Relaxed structures: MoC

Hydrostatic pressure was applied to MoC. The atoms and the lattice relaxed at each pressure.

MoC (P-6m2), at 2.5 GPa, relaxed in PBEsol (VASP):
{"group": "P-6m2", "cell": {"a": 2.886, "c": 2.802}, "sites": [["C", "1b", 0, 0, 0.5], ["Mo", "1e", "2/3", "1/3", 0]]}

MoC (P-6m2), at 2.5 GPa, relaxed in PBE (Quantum ESPRESSO):
{"group": "P-6m2", "cell": {"a": 2.906, "c": 2.817}, "sites": [["C", "1b", 0, 0, 0.5], ["Mo", "1e", "2/3", "1/3", 0]]}

MoC (P-6m2), at 5 GPa, relaxed in PBEsol (VASP):
{"group": "P-6m2", "cell": {"a": 2.879, "c": 2.797}, "sites": [["C", "1b", 0, 0, 0.5], ["Mo", "1e", "2/3", "1/3", 0]]}

MoC (P-6m2), at 5 GPa, relaxed in PBE (Quantum ESPRESSO):
{"group": "P-6m2", "cell": {"a": 2.899, "c": 2.812}, "sites": [["C", "1b", 0, 0, 0.5], ["Mo", "1e", "2/3", "1/3", 0]]}

MoC (P-6m2), at 10 GPa, relaxed in PBEsol (VASP):
{"group": "P-6m2", "cell": {"a": 2.866, "c": 2.788}, "sites": [["C", "1b", 0, 0, 0.5], ["Mo", "1e", "2/3", "1/3", 0]]}
